Ge2TaAsTe5 (P3m1)

Ge2TaAsTe5 was built from Ge2SbAsTe5 (P3m1; itself made from Ge2As2Te5 by substitution) by replacing Sb by Ta.

rev-vdW-DF2: plane-wave DFT (VASP), gave the structure

Computing times, on virtual CPUs of a shared server
Method | k-points | One run
rev-vdW-DF2 (VASP) | 9×9×2 | 3.4 min on 8 CPUs
r2SCAN+rVV10 (VASP) | 9×9×2 | 12 min on 2 CPUs
One run is the wall time to compute the 9-atom cell from scratch, at fixed geometry with those k-points, plus any analysis of its bands, orbitals and charges, which differs between methods.

A machine-learned potential finds that this structure, once disturbed, distorts and gains at least 26 meV per atom. The density of states is a broadened average over interpolated bands, and can be 20% or more from the value at the Fermi level itself.

data_Ge2TaAsTe5
_symmetry_space_group_name_H-M 'P3m1'
_symmetry_Int_Tables_number 156
_cell_length_a 3.961
_cell_length_b 3.961
_cell_length_c 17.96
_cell_angle_alpha 90
_cell_angle_beta 90
_cell_angle_gamma 120
loop_
_atom_site_label
_atom_site_fract_x
_atom_site_fract_y
_atom_site_fract_z
Ge1 0.3333 0.6667 0.6174
Ge2 0.6667 0.3333 0.4032
As1 0 0 0.8279
Ta1 0 0 0.177
Te1 0.6667 0.3333 0.7086
Te2 0.3333 0.6667 0.9179
Te3 0.6667 0.3333 0.0835
Te4 0 0 0.4921
Te5 0.3333 0.6667 0.2722

Formation energy (eV/atom): rev-vdW-DF2 gives −0.026
Volume per atom (Å³): rev-vdW-DF2 gives 27.12
Density of states at E_F (states/eV per atom): rev-vdW-DF2 gives 0.61

It has no band gap in rev-vdW-DF2. Local-orbital optB88-vdW in the program CP2K disagrees on the volume per atom, giving 29.22 Å³.